Relaxed structures: TiAl

Biaxial strain was applied to TiAl in the (11-20) plane. Positive strain is tensile. The atoms and the rest of the lattice relaxed, so that the only stress is the imposed one.

TiAl (P-6m2), relaxed in PBE (VASP):
{"group": "P-6m2", "cell": {"a": 2.88, "c": 4.645}, "sites": [["Al", "1a", 0, 0, 0], ["Ti", "1f", "2/3", "1/3", 0.5]]}

TiAl (P-6m2), relaxed in PBEsol (CP2K):
{"group": "P-6m2", "cell": {"a": 2.858, "c": 4.633}, "sites": [["Al", "1a", 0, 0, 0], ["Ti", "1f", "2/3", "1/3", 0.5]]}

TiAl (P-6m2), -1.6% biaxial strain in the (11-20) plane, relaxed in PBE (VASP):
{"group": "Amm2", "cell": {"a": 4.571, "b": 2.952, "c": 4.909}, "sites": [["Al", "2a", 0, 0, 0.3408], ["Ti", "2b", 0.5, 0, 0.9926]]}

TiAl (P-6m2), -1.6% biaxial strain in the (11-20) plane, relaxed in r2SCAN (VASP):
{"group": "Amm2", "cell": {"a": 4.555, "b": 2.939, "c": 4.891}, "sites": [["Al", "2a", 0, 0, 0.341], ["Ti", "2b", 0.5, 0, 0.9923]]}

TiAl (P-6m2), -1.6% biaxial strain in the (11-20) plane, relaxed in PBEsol (CP2K):
{"group": "Amm2", "cell": {"a": 4.559, "b": 2.929, "c": 4.87}, "sites": [["Al", "2a", 0, 0, 0.3409], ["Ti", "2b", 0.5, 0, 0.9924]]}

TiAl (P-6m2), -0.8% biaxial strain in the (11-20) plane, relaxed in PBE (VASP):
{"group": "Amm2", "cell": {"a": 4.608, "b": 2.915, "c": 4.948}, "sites": [["Al", "2a", 0, 0, 0.3369], ["Ti", "2b", 0.5, 0, 0.9965]]}

TiAl (P-6m2), -0.8% biaxial strain in the (11-20) plane, relaxed in r2SCAN (VASP):
{"group": "Amm2", "cell": {"a": 4.592, "b": 2.902, "c": 4.931}, "sites": [["Al", "2a", 0, 0, 0.3369], ["Ti", "2b", 0.5, 0, 0.9965]]}

TiAl (P-6m2), -0.8% biaxial strain in the (11-20) plane, relaxed in PBEsol (CP2K):
{"group": "Amm2", "cell": {"a": 4.596, "b": 2.893, "c": 4.91}, "sites": [["Al", "2a", 0, 0, 0.3369], ["Ti", "2b", 0.5, 0, 0.9964]]}

TiAl (P-6m2), +0.8% biaxial strain in the (11-20) plane, relaxed in PBE (VASP):
{"group": "Amm2", "cell": {"a": 4.682, "b": 2.849, "c": 5.028}, "sites": [["Al", "2a", 0, 0, 0.6695], ["Ti", "2b", 0.5, 0, 0.9972]]}

TiAl (P-6m2), +0.8% biaxial strain in the (11-20) plane, relaxed in r2SCAN (VASP):
{"group": "Amm2", "cell": {"a": 4.666, "b": 2.841, "c": 5.011}, "sites": [["Al", "2a", 0, 0, 0.6695], ["Ti", "2b", 0.5, 0, 0.9972]]}

TiAl (P-6m2), +0.8% biaxial strain in the (11-20) plane, relaxed in PBEsol (CP2K):
{"group": "Amm2", "cell": {"a": 4.671, "b": 2.827, "c": 4.989}, "sites": [["Al", "2a", 0, 0, 0.6696], ["Ti", "2b", 0.5, 0, 0.9971]]}

TiAl (P-6m2), +1.6% biaxial strain in the (11-20) plane, relaxed in PBE (VASP):
{"group": "Amm2", "cell": {"a": 4.719, "b": 2.824, "c": 5.068}, "sites": [["Al", "2a", 0, 0, 0.6716], ["Ti", "2b", 0.5, 0, 0.9951]]}

TiAl (P-6m2), +1.6% biaxial strain in the (11-20) plane, relaxed in r2SCAN (VASP):
{"group": "Amm2", "cell": {"a": 4.703, "b": 2.816, "c": 5.051}, "sites": [["Al", "2a", 0, 0, 0.6718], ["Ti", "2b", 0.5, 0, 0.9949]]}

TiAl (P-6m2), +1.6% biaxial strain in the (11-20) plane, relaxed in PBEsol (CP2K):
{"group": "Amm2", "cell": {"a": 4.708, "b": 2.802, "c": 5.029}, "sites": [["Al", "2a", 0, 0, 0.6717], ["Ti", "2b", 0.5, 0, 0.995]]}

TiAl (P-6m2), +1.6% biaxial strain in the (11-20) plane, other dimensions held, relaxed in PBE (VASP):
{"group": "Amm2", "cell": {"a": 4.719, "b": 2.88, "c": 5.068}, "sites": [["Al", "2a", 0, 0, 0.669], ["Ti", "2b", 0.5, 0, 0.9977]]}

TiAl (P-6m2), +1.6% biaxial strain in the (11-20) plane, other dimensions held, relaxed in r2SCAN (VASP):
{"group": "Amm2", "cell": {"a": 4.703, "b": 2.87, "c": 5.051}, "sites": [["Al", "2a", 0, 0, 0.6691], ["Ti", "2b", 0.5, 0, 0.9976]]}

TiAl (P-6m2), +1.6% biaxial strain in the (11-20) plane, other dimensions held, relaxed in PBEsol (CP2K):
{"group": "Amm2", "cell": {"a": 4.708, "b": 2.858, "c": 5.029}, "sites": [["Al", "2a", 0, 0, 0.669], ["Ti", "2b", 0.5, 0, 0.9976]]}
